Relaxed structures: PtPdTe4

Films of PtPdTe4 with (010) faces were cut to different thicknesses. Each has the bulk's composition, and bare surfaces. The in-plane lattice was held at the bulk's, and all atoms relaxed.

PtPdTe4 (P21/c), relaxed in PBEsol:
{"group": "P2_1/c", "cell": {"a": 6.598, "b": 6.588, "c": 6.568, "beta": 90.83}, "sites": [["Pd", "2a", 0, 0, 0], ["Pt", "2d", 0.5, 0, 0.5], ["Te", "4e", 0.1307, 0.1296, 0.3705], ["Te", "4e", 0.3667, 0.6352, 0.3651]]}

The (010) surface of PtPdTe4 (P21/c), 6.8 Å film, relaxed in PBEsol:
12
Lattice="6.5681 0.0048 0 -0.1039 6.5973 0 0 0 18.2002" pbc="T T F"
Te 5.641 0.931 6.561
Te 4.169 4.2 6.558
Pt 6.442 3.247 7.591
Pd 3.253 6.535 7.568
Te 2.423 2.45 8.019
Te 0.696 5.745 8.019
Te 5.707 2.453 10.181
Te 3.98 5.748 10.181
Pt 3.158 3.244 10.609
Pd -0.031 6.533 10.632
Te 2.357 0.928 11.639
Te 0.885 4.197 11.642

The (010) surface of PtPdTe4 (P21/c), 6.8 Å film, relaxed in r2SCAN (doubtful: this method may have relaxed the cell to another structure than the given one):
12
Lattice="6.6453 0.0159 0 -0.0941 6.6735 0 0 0 18.2002" pbc="T T F"
Te 5.754 0.931 6.439
Te 4.176 4.244 6.448
Pt 6.577 3.338 7.2
Pd 3.255 6.663 7.227
Te 2.41 2.458 7.772
Te 0.758 5.778 7.797
Te 5.732 2.466 10.428
Te 4.08 5.786 10.403
Pt 3.255 3.33 11
Pd -0.068 6.655 10.973
Te 2.431 0.923 11.761
Te 0.853 4.236 11.752

The (010) surface of PtPdTe4 (P21/c), 10.2 Å film, relaxed in PBEsol:
18
Lattice="6.5681 0.0048 0 -0.1039 6.5973 0 0 0 21.5871" pbc="T T F"
Te 5.703 1.052 6.608
Te 4.148 4.255 6.647
Pd 3.405 0.06 7.552
Pt 6.474 3.411 7.591
Te 2.38 2.533 8.209
Te 0.754 5.855 8.156
Te 5.654 2.414 9.997
Te 4.045 5.744 10
Pd 0 0 10.794
Pt 3.232 3.301 10.794
Te 2.419 0.858 11.587
Te 0.811 4.188 11.59
Te 5.71 0.747 13.431
Te 4.084 4.069 13.378
Pt -0.01 3.191 13.996
Pd 3.059 6.542 14.035
Te 2.316 2.347 14.94
Te 0.761 5.55 14.979

The (010) surface of PtPdTe4 (P21/c), 13.5 Å film, relaxed in PBEsol:
24
Lattice="6.5681 0.0048 0 -0.1039 6.5973 0 0 0 24.9741" pbc="T T F"
Te 5.633 1.014 6.634
Te 4.185 4.26 6.654
Pd 3.356 0.018 7.632
Pt 6.452 3.338 7.677
Te 2.396 2.508 8.197
Te 0.719 5.814 8.179
Te 4.009 5.678 10.045
Te 5.684 2.378 10.08
Pt 3.204 3.204 10.764
Pd -0.079 6.487 10.758
Te 2.413 0.804 11.709
Te 0.814 4.11 11.73
Te 4.098 4.112 13.244
Te 5.697 0.807 13.265
Pt 6.488 3.206 14.21
Pd 3.205 6.49 14.216
Te 2.399 2.375 14.894
Te 0.725 5.676 14.929
Te 5.68 2.51 16.777
Te 4.003 5.817 16.795
Pd 0.071 0.015 17.342
Pt 3.168 3.335 17.297
Te 2.348 1.011 18.34
Te 0.901 4.258 18.32
